Relaxed structures: NbW2MoSe8

Biaxial strain was applied to NbW2MoSe8 in the (010) plane. Positive strain is tensile. Indices refer to the conventional cell of the ordered crystal (Pmm2). The atoms and the rest of the lattice relaxed, so that the only stress is the imposed one.

NbW2MoSe8 (Pmm2), -1.5% biaxial strain in the (010) plane, relaxed in r2SCAN+D3(BJ) (VASP):
{"group": "Pmm2", "cell": {"a": 3.291, "b": 13.002, "c": 5.701}, "sites": [["Mo", "1c", 0.5, 0, 0.1679], ["Nb", "1b", 0, 0.5, 0.3221], ["Se", "2g", 0, 0.128, 0.3337], ["Se", "2g", 0, 0.3731, 0.6692], ["Se", "2h", 0.5, 0.1278, 0.8335], ["Se", "2h", 0.5, 0.3667, 0.1636], ["W", "1a", 0, 0, 0.6659], ["W", "1d", 0.5, 0.5, 0.8439]]}

NbW2MoSe8 (Pmm2), -0.75% biaxial strain in the (010) plane, relaxed in r2SCAN+D3(BJ) (VASP):
{"group": "Pmm2", "cell": {"a": 3.316, "b": 12.966, "c": 5.744}, "sites": [["Mo", "1c", 0.5, 0, 0.1679], ["Nb", "1b", 0, 0.5, 0.3222], ["Se", "2g", 0, 0.1277, 0.3339], ["Se", "2g", 0, 0.3734, 0.6694], ["Se", "2h", 0.5, 0.1275, 0.8334], ["Se", "2h", 0.5, 0.3671, 0.1635], ["W", "1a", 0, 0, 0.6659], ["W", "1d", 0.5, 0.5, 0.8438]]}

NbW2MoSe8 (Pmm2), +0.75% biaxial strain in the (010) plane, relaxed in r2SCAN+D3(BJ) (VASP):
{"group": "Pmm2", "cell": {"a": 3.367, "b": 12.884, "c": 5.831}, "sites": [["Mo", "1c", 0.5, 0, 0.168], ["Nb", "1b", 0, 0.5, 0.3232], ["Se", "2g", 0, 0.1272, 0.334], ["Se", "2g", 0, 0.3737, 0.67], ["Se", "2h", 0.5, 0.127, 0.8331], ["Se", "2h", 0.5, 0.368, 0.1631], ["W", "1a", 0, 0, 0.6657], ["W", "1d", 0.5, 0.5, 0.8426]]}

NbW2MoSe8 (Pmm2), +0.75% biaxial strain in the (010) plane, relaxed in PBE+D3(BJ) (VASP):
{"group": "Pmm2", "cell": {"a": 3.342, "b": 12.603, "c": 5.791}, "sites": [["Mo", "1c", 0.5, 0, 0.1675], ["Nb", "1b", 0, 0.5, 0.3255], ["Se", "2g", 0, 0.1315, 0.3332], ["Se", "2g", 0, 0.3689, 0.6699], ["Se", "2h", 0.5, 0.1314, 0.8334], ["Se", "2h", 0.5, 0.3639, 0.1637], ["W", "1a", 0, 0, 0.6656], ["W", "1d", 0.5, 0.5, 0.841]]}

NbW2MoSe8 (Pmm2), +1.5% biaxial strain in the (010) plane, relaxed in r2SCAN+D3(BJ) (VASP):
{"group": "Pmm2", "cell": {"a": 3.392, "b": 12.844, "c": 5.874}, "sites": [["Mo", "1c", 0.5, 0, 0.168], ["Nb", "1b", 0, 0.5, 0.3243], ["Se", "2g", 0, 0.127, 0.3341], ["Se", "2g", 0, 0.3738, 0.6705], ["Se", "2h", 0.5, 0.1267, 0.8329], ["Se", "2h", 0.5, 0.3687, 0.1629], ["W", "1a", 0, 0, 0.6656], ["W", "1d", 0.5, 0.5, 0.8415]]}

NbW2MoSe8 (Pmm2), +1.5% biaxial strain in the (010) plane, relaxed in PBE+D3(BJ) (VASP):
{"group": "Pmm2", "cell": {"a": 3.367, "b": 12.568, "c": 5.834}, "sites": [["Mo", "1c", 0.5, 0, 0.1676], ["Nb", "1b", 0, 0.5, 0.3261], ["Se", "2g", 0, 0.1311, 0.3334], ["Se", "2g", 0, 0.3691, 0.6701], ["Se", "2h", 0.5, 0.131, 0.8333], ["Se", "2h", 0.5, 0.3645, 0.1634], ["W", "1a", 0, 0, 0.6656], ["W", "1d", 0.5, 0.5, 0.8401]]}

NbW2MoSe8 (Pmm2), +1.5% biaxial strain in the (010) plane, other dimensions held, relaxed in r2SCAN+D3(BJ) (VASP):
{"group": "Pmm2", "cell": {"a": 3.392, "b": 12.924, "c": 5.874}, "sites": [["Mo", "1c", 0.5, 0, 0.1679], ["Nb", "1b", 0, 0.5, 0.3242], ["Se", "2g", 0, 0.1262, 0.334], ["Se", "2g", 0, 0.3745, 0.6705], ["Se", "2h", 0.5, 0.126, 0.8328], ["Se", "2h", 0.5, 0.3693, 0.163], ["W", "1a", 0, 0, 0.6655], ["W", "1d", 0.5, 0.5, 0.8418]]}

NbW2MoSe8 (Pmm2), +1.5% biaxial strain in the (010) plane, other dimensions held, relaxed in PBE+D3(BJ) (VASP):
{"group": "Pmm2", "cell": {"a": 3.367, "b": 12.636, "c": 5.834}, "sites": [["Mo", "1c", 0.5, 0, 0.1676], ["Nb", "1b", 0, 0.5, 0.3259], ["Se", "2g", 0, 0.1305, 0.3334], ["Se", "2g", 0, 0.3698, 0.6701], ["Se", "2h", 0.5, 0.1304, 0.8333], ["Se", "2h", 0.5, 0.3651, 0.1635], ["W", "1a", 0, 0, 0.6656], ["W", "1d", 0.5, 0.5, 0.8404]]}
